Relaxed structures: CaTe

Hydrostatic pressure was applied to CaTe. The atoms and the lattice relaxed at each pressure.

CaTe (Fm-3m), relaxed in rev-vdW-DF2 (VASP):
{"group": "Fm-3m", "cell": {"a": 6.339}, "sites": [["Ca", "4a", 0, 0, 0], ["Te", "4b", 0, 0, 0.5]]}

CaTe (Fm-3m), at 0.5 GPa, relaxed in PBEsol (Quantum ESPRESSO):
{"group": "Fm-3m", "cell": {"a": 6.266}, "sites": [["Ca", "4a", 0, 0, 0], ["Te", "4b", 0, 0, 0.5]]}

CaTe (Fm-3m), at 0.5 GPa, relaxed in rev-vdW-DF2 (VASP):
{"group": "Fm-3m", "cell": {"a": 6.313}, "sites": [["Ca", "4a", 0, 0, 0], ["Te", "4b", 0, 0, 0.5]]}

CaTe (Fm-3m), at 0.5 GPa, relaxed in r2SCAN (GPAW):
{"group": "Fm-3m", "cell": {"a": 6.358}, "sites": [["Ca", "4a", 0, 0, 0], ["Te", "4b", 0, 0, 0.5]]}

CaTe (Fm-3m), at 0.5 GPa, relaxed in LDA (CP2K):
{"group": "Fm-3m", "cell": {"a": 6.207}, "sites": [["Ca", "4a", 0, 0, 0], ["Te", "4b", 0, 0, 0.5]]}

CaTe (Fm-3m), at 1 GPa, relaxed in PBEsol (Quantum ESPRESSO):
{"group": "Fm-3m", "cell": {"a": 6.243}, "sites": [["Ca", "4a", 0, 0, 0], ["Te", "4b", 0, 0, 0.5]]}

CaTe (Fm-3m), at 1 GPa, relaxed in rev-vdW-DF2 (VASP):
{"group": "Fm-3m", "cell": {"a": 6.288}, "sites": [["Ca", "4a", 0, 0, 0], ["Te", "4b", 0, 0, 0.5]]}

CaTe (Fm-3m), at 1 GPa, relaxed in r2SCAN (GPAW):
{"group": "Fm-3m", "cell": {"a": 6.334}, "sites": [["Ca", "4a", 0, 0, 0], ["Te", "4b", 0, 0, 0.5]]}

CaTe (Fm-3m), at 1 GPa, relaxed in LDA (CP2K):
{"group": "Fm-3m", "cell": {"a": 6.185}, "sites": [["Ca", "4a", 0, 0, 0], ["Te", "4b", 0, 0, 0.5]]}

CaTe (Fm-3m), at 1.5 GPa, relaxed in PBEsol (Quantum ESPRESSO):
{"group": "Fm-3m", "cell": {"a": 6.22}, "sites": [["Ca", "4a", 0, 0, 0], ["Te", "4b", 0, 0, 0.5]]}

CaTe (Fm-3m), at 1.5 GPa, relaxed in rev-vdW-DF2 (VASP):
{"group": "Fm-3m", "cell": {"a": 6.265}, "sites": [["Ca", "4a", 0, 0, 0], ["Te", "4b", 0, 0, 0.5]]}

CaTe (Fm-3m), at 1.5 GPa, relaxed in LDA (CP2K):
{"group": "Fm-3m", "cell": {"a": 6.165}, "sites": [["Ca", "4a", 0, 0, 0], ["Te", "4b", 0, 0, 0.5]]}
